Crystal record: K2MgI4 (Cmmm)

K2MgI4 was built from Li2MgCl4 (Cmmm) by replacing Cl by I, then replacing Li by K.

PBEsol: plane-wave DFT (GPAW), gave the structure
HSE06: hybrid DFT (VASP), relaxed for itself
PET-OMAD-S+D3(BJ): machine-learned potential, relaxed for itself
r2SCAN: meta-GGA DFT (VASP), relaxed for itself

Computing times, on virtual CPUs of a shared Intel Xeon server
Method | k-points | One run
PBEsol (GPAW) | 4×4×6 | 4.2 min on 2 CPUs
r2SCAN (VASP) | 4×4×6 | not given
rMGGAC (VASP) | 4×4×6 | not given
r2SCAN0 (VASP) | 2×2×3 | not given
HSE06 (VASP) | 3×3×4 | not given
PET-OMAD-S+D3(BJ) | n/a | under 1 s on 1 CPU
One run is the wall time to compute the 7-atom cell from scratch, at fixed geometry with those k-points, plus any analysis of its bands, orbitals and charges, which differs between methods. Semilocal runs correct the energies, forces and stresses of HSE06 (VASP) for a coarse k-mesh, and a single run's time leaves them out.

Spin-orbit coupling is left out of the properties listed below, though the crystal holds I. The formation energy's elemental references include the I2 molecule. The HSE06 k-mesh is coarse, which can put its gap about 0.1 eV off.

Property | PBEsol | HSE06 | PET-OMAD-S+D3(BJ) | r2SCAN
Band gap (eV) | 3.25 | 4.19 | n/a | 3.86
Formation energy (eV/atom) | −1.468 | −1.482 | −1.557 | −1.601
Volume per atom (Å³) | 44.94 | 47.06 | 41.47 | 46.40
Bulk modulus (GPa) | 11 | n/a | 13 | 11
Harmonic-mean electron mass (m_e) | 0.381 | n/a | n/a | 0.405
Harmonic-mean hole mass (m_e) | 0.88 | n/a | n/a | 0.99

In PBEsol the gap is direct; the valence edge is mainly I p; the conduction edge is mainly Mg s and I s. r2SCAN0 typically makes a semiconductor's gap 0.7 eV too wide. The hybrid r2SCAN0 in the program VASP disagrees on the band gap, giving 5.29 eV.

At 0 K, PBEsol finds no imaginary vibration at the zone centre.

The crystal is orthorhombic, Cmmm (No. 65), with a = 10.425 Å, b = 13.671 Å, c = 4.414 Å. Its sites are K 4e (1/4, 1/4, 0); Mg 2c (0, 1/2, 1/2); I 4g (0.3076, 0, 0), 4j (0, 0.2866, 1/2). K has 6 I at 3.45 to 3.47 Å; Mg has 6 I at 2.92 to 2.98 Å.